Relaxed structures from a DFT study of interstitial N in MgO (Fm-3m)

They can include metastable forms, forms that only their symmetry keeps from distorting, and reference structures, such as a clean host or a free molecule. Many lattices were held, and may come from another functional.

A supercell with the defect (32 Mg, 1 N and 32 O atoms, charge -1), relaxed in r2SCAN:
65
Lattice="0 8.3859 0 -8.3859 0 0 0 0 8.3859" pbc="T T T"
O -6.251 0 0.024
Mg -4.175 0.003 0.038
Mg -6.303 2.116 0.013
O -4.203 2.106 0.01
O -6.28 4.188 0.014
Mg -4.193 4.195 0.005
O -2.107 4.202 0.012
Mg -0.002 4.202 0.003
Mg -6.287 6.268 0.001
O -4.188 6.285 0.009
O -2.166 0.014 0.071
Mg 0 0.007 0.123
O 0.001 2.17 0.078
O -8.373 6.244 0.051
O -4.167 0.001 2.072
Mg -2.133 0.002 2.08
O -0.005 0.003 2.072
O -6.287 2.108 2.093
Mg -4.196 2.106 2.102
O -2.105 2.106 2.108
Mg -0.002 2.143 2.101
Mg -6.292 4.193 2.113
O -4.195 4.192 2.1
Mg -2.1 4.195 2.098
O -0.003 4.189 2.11
Mg -8.385 6.244 2.093
O -6.283 6.275 2.086
Mg -4.194 6.28 2.099
O -2.104 6.285 2.093
Mg -6.241 8.382 2.072
O -6.117 0.002 4.023
Mg -0.077 0.016 3.996
O -0.035 6.23 4.122
Mg -4.166 8.382 4.146
O -2.119 0 4.157
Mg -6.297 2.041 4.203
O -4.187 2.108 4.192
Mg -2.107 2.116 4.209
O -0.019 2.103 4.174
O -6.292 4.183 4.197
Mg -4.207 4.193 4.197
O -2.109 4.188 4.185
Mg 0 4.191 4.207
Mg -6.313 6.345 4.219
O -4.181 6.275 4.188
Mg -2.096 6.267 4.192
O -7.734 8.184 5.639
O -4.167 0.004 6.296
Mg -2.218 0.007 6.29
O -6.268 2.103 6.31
Mg -4.196 2.143 6.293
Mg -0.029 2.055 6.321
O -2.173 2.17 6.29
Mg -6.301 4.191 6.291
O -4.205 4.189 6.294
Mg -2.097 4.202 6.293
O -0.003 4.195 6.295
O -6.217 6.23 6.326
Mg -4.187 6.244 6.29
O -2.145 6.244 6.278
Mg -0.008 6.393 6.3
Mg -6.09 0.016 6.367
N -0.357 0.082 6.648
Mg -2.09 2.096 8.381
Mg -2.084 6.308 8.375

A supercell with the defect (108 Mg, 1 N and 108 O atoms, charge -1), relaxed in r2SCAN:
217
Lattice="0 12.5789 0 -12.5789 0 0 0 0 12.5789" pbc="T T T"
O -10.434 0 0.039
Mg -8.35 0 0.036
O -6.285 0 0.016
Mg -4.216 0 0.032
Mg -10.487 2.105 0.011
O -8.369 2.102 0.012
Mg -6.287 2.107 0.008
O -4.212 2.107 0.009
O -10.472 4.206 0.01
Mg -8.386 4.198 0.002
O -6.291 4.201 0.005
Mg -4.19 4.195 0.001
O -2.103 4.201 0.007
Mg -0.001 4.189 0.001
Mg -10.483 6.289 -0.001
O -8.383 6.289 0.003
Mg -6.289 6.289 0.001
O -4.196 6.29 0.004
Mg -2.096 6.29 0
O 0 6.289 0.001
O -10.472 8.373 0.01
Mg -8.386 8.38 0.002
O -6.291 8.378 0.004
Mg -4.19 8.384 0.001
O -2.103 8.378 0.007
Mg -0.001 8.391 0
Mg -10.486 10.474 0.01
O -8.369 10.477 0.012
Mg -6.287 10.472 0.007
O -4.212 10.472 0.009
O -2.197 0.001 0.102
O -12.565 2.155 0.089
O -12.565 10.425 0.087
Mg -12.574 0 0.166
O -12.574 0 2.15
Mg -10.457 0 2.116
O -8.367 0 2.111
Mg -6.284 0 2.109
O -4.22 0 2.124
Mg -2.127 0 2.121
O -10.469 2.103 2.113
Mg -8.38 2.107 2.101
O -6.289 2.105 2.103
Mg -4.193 2.103 2.097
O -2.105 2.107 2.116
Mg -0.002 2.125 2.121
Mg -10.481 4.201 2.099
O -8.382 4.2 2.101
Mg -6.288 4.198 2.098
O -4.196 4.199 2.101
Mg -2.097 4.195 2.094
O 0.001 4.215 2.116
O -10.478 6.289 2.101
Mg -8.386 6.289 2.097
O -6.289 6.289 2.099
Mg -4.192 6.289 2.096
O -2.1 6.289 2.1
Mg 0 6.289 2.098
Mg -10.481 8.378 2.098
O -8.382 8.379 2.1
Mg -6.288 8.381 2.097
O -4.196 8.38 2.1
Mg -2.097 8.384 2.093
O 0.001 8.364 2.116
O -10.469 10.476 2.113
Mg -8.38 10.472 2.101
O -6.289 10.474 2.102
Mg -4.193 10.476 2.097
O -2.105 10.472 2.116
Mg -0.001 10.454 2.12
O -10.466 0 4.184
Mg -8.366 0 4.186
O -6.282 0 4.186
Mg -4.205 0 4.189
O -2.112 0 4.189
Mg 0 0 4.184
Mg -10.474 2.107 4.191
O -8.377 2.106 4.189
Mg -6.288 2.104 4.192
O -4.199 2.105 4.193
Mg -2.104 2.107 4.191
O -0.001 2.111 4.191
O -10.478 4.202 4.194
Mg -8.385 4.198 4.195
O -6.289 4.199 4.193
Mg -4.193 4.198 4.193
O -2.101 4.201 4.195
Mg 0.001 4.208 4.195
Mg -10.481 6.289 4.197
O -8.384 6.289 4.195
Mg -6.29 6.289 4.194
O -4.195 6.289 4.193
Mg -2.097 6.289 4.193
O 0 6.289 4.198
O -10.478 8.377 4.193
Mg -8.385 8.381 4.195
O -6.289 8.379 4.193
Mg -4.194 8.381 4.192
O -2.101 8.378 4.194
Mg 0.001 8.371 4.194
Mg -10.474 10.472 4.191
O -8.377 10.473 4.189
Mg -6.288 10.475 4.192
O -4.199 10.474 4.193
Mg -2.104 10.472 4.19
O -0.001 10.468 4.19
Mg -10.437 0 6.244
O -8.334 0 6.238
O -0.01 0 6.211
Mg -6.282 0 6.27
O -4.207 0 6.271
Mg -2.131 0 6.254
O -10.477 2.109 6.263
Mg -8.383 2.099 6.287
O -6.285 2.105 6.281
Mg -4.197 2.106 6.284
O -2.108 2.102 6.273
Mg 0.001 2.123 6.263
Mg -10.482 4.19 6.297
O -8.383 4.198 6.287
Mg -6.291 4.198 6.289
O -4.197 4.2 6.286
Mg -2.098 4.198 6.29
O -0.001 4.206 6.28
O -10.48 6.289 6.293
Mg -8.388 6.289 6.292
O -6.291 6.289 6.288
Mg -4.193 6.289 6.29
O -2.1 6.289 6.287
Mg 0.001 6.289 6.295
Mg -10.482 8.389 6.297
O -8.383 8.381 6.287
Mg -6.291 8.381 6.289
O -4.197 8.379 6.285
Mg -2.098 8.38 6.29
O -0.002 8.371 6.279
O -10.477 10.469 6.263
Mg -8.383 10.479 6.287
O -6.285 10.473 6.281
Mg -4.197 10.472 6.283
O -2.109 10.477 6.272
Mg 0 10.455 6.263
O -10.306 0 8.21
Mg -0.067 0 8.164
Mg -8.34 0 8.342
O -2.135 0 8.338
O -0.027 2.118 8.327
O -0.028 10.458 8.324
O -6.28 0 8.371
Mg -4.212 0 8.361
Mg -10.493 2.036 8.397
O -8.359 2.109 8.382
Mg -6.287 2.107 8.378
O -4.209 2.103 8.373
Mg -2.106 2.105 8.391
O -10.482 4.185 8.386
Mg -8.393 4.189 8.386
O -6.29 4.202 8.382
Mg -4.194 4.2 8.386
O -2.106 4.206 8.376
Mg 0 4.177 8.394
Mg -10.487 6.289 8.391
O -8.389 6.289 8.384
Mg -6.293 6.289 8.385
O -4.197 6.289 8.382
Mg -2.095 6.289 8.387
O 0 6.289 8.388
O -10.481 8.394 8.385
Mg -8.393 8.389 8.386
O -6.29 8.377 8.382
Mg -4.194 8.378 8.385
O -2.106 8.372 8.376
Mg 0 8.402 8.393
Mg -10.494 10.543 8.398
O -8.359 10.469 8.381
Mg -6.287 10.472 8.378
O -4.209 10.476 8.372
Mg -2.106 10.473 8.39
O -11.945 12.569 9.849
Mg -10.259 0 10.549
O -8.307 0 10.493
Mg -6.279 0 10.483
O -4.245 0 10.478
Mg -2.261 0 10.478
Mg -0.014 1.979 10.497
O -10.423 2.118 10.51
Mg -8.359 2.123 10.483
O -6.286 2.11 10.484
Mg -4.216 2.125 10.485
O -2.185 2.155 10.469
Mg -10.49 4.177 10.483
O -8.376 4.206 10.484
Mg -6.291 4.208 10.482
O -4.212 4.215 10.482
Mg -2.097 4.188 10.484
O -0.001 4.177 10.484
O -10.484 6.289 10.482
Mg -8.391 6.289 10.482
O -6.294 6.289 10.482
Mg -4.194 6.289 10.483
O -2.097 6.289 10.483
Mg 0 6.289 10.483
Mg -10.489 8.401 10.483
O -8.375 8.372 10.484
Mg -6.291 8.371 10.482
O -4.212 8.364 10.481
Mg -2.096 8.391 10.484
O -0.001 8.402 10.484
O -2.183 10.425 10.469
O -10.42 10.458 10.511
Mg -8.359 10.455 10.482
O -6.286 10.468 10.483
Mg -4.216 10.454 10.484
Mg -0.013 10.602 10.496
N -0.401 0.003 10.884
Mg -2.085 2.074 12.568
Mg -2.084 10.506 12.567

A supercell with the defect (32 Mg, 1 N and 32 O atoms, charge -1), relaxed in PBEsol with r2SCAN's correction to the forces for the k-mesh:
65
Lattice="0 8.4158 0 -8.4158 0 0 0 0 8.4158" pbc="T T T"
O -6.271 0 0.024
Mg -4.19 0.003 0.039
Mg -6.325 2.123 0.013
O -4.217 2.114 0.01
O -6.303 4.203 0.015
Mg -4.207 4.21 0.005
O -2.114 4.217 0.012
Mg -0.002 4.216 0.003
Mg -6.309 6.29 0.002
O -4.202 6.308 0.009
O -2.172 0.015 0.069
Mg 0.001 0.006 0.121
O -8.415 2.178 0.078
O -8.403 6.264 0.052
O -4.183 0.002 2.081
Mg -2.141 0.003 2.087
O -0.004 0.004 2.077
O -6.31 2.115 2.101
Mg -4.211 2.114 2.109
O -2.112 2.114 2.115
Mg -0.002 2.153 2.108
Mg -6.314 4.209 2.121
O -4.21 4.208 2.108
Mg -2.107 4.21 2.105
O -0.003 4.204 2.118
Mg -8.415 6.264 2.101
O -6.306 6.298 2.095
Mg -4.21 6.303 2.107
O -2.112 6.308 2.1
Mg -6.263 8.412 2.08
O -6.142 0.002 4.04
Mg -0.077 0.016 4.008
O -0.036 6.252 4.138
O -2.126 0 4.169
Mg -6.321 2.048 4.219
O -4.203 2.115 4.207
Mg -2.115 2.123 4.223
O -0.019 2.111 4.19
O -6.315 4.199 4.213
Mg -4.223 4.209 4.212
O -2.117 4.203 4.2
Mg 0 4.205 4.222
O -4.197 6.298 4.204
Mg -2.104 6.29 4.207
Mg -6.337 6.369 4.235
Mg -4.181 8.412 4.161
O -7.762 8.216 5.66
O -4.179 0.004 6.317
Mg -2.223 0.006 6.313
O -6.292 2.111 6.333
Mg -0.03 2.063 6.343
Mg -4.21 2.153 6.316
O -2.181 2.178 6.312
Mg -6.324 4.205 6.314
O -4.22 4.204 6.316
Mg -2.105 4.216 6.315
O -0.003 4.21 6.317
O -6.241 6.252 6.35
Mg -4.203 6.265 6.312
O -2.154 6.264 6.3
Mg -0.009 6.41 6.322
Mg -6.11 0.016 6.39
N -0.352 0.08 6.666
Mg -2.097 2.104 8.411
Mg -2.09 6.331 8.404
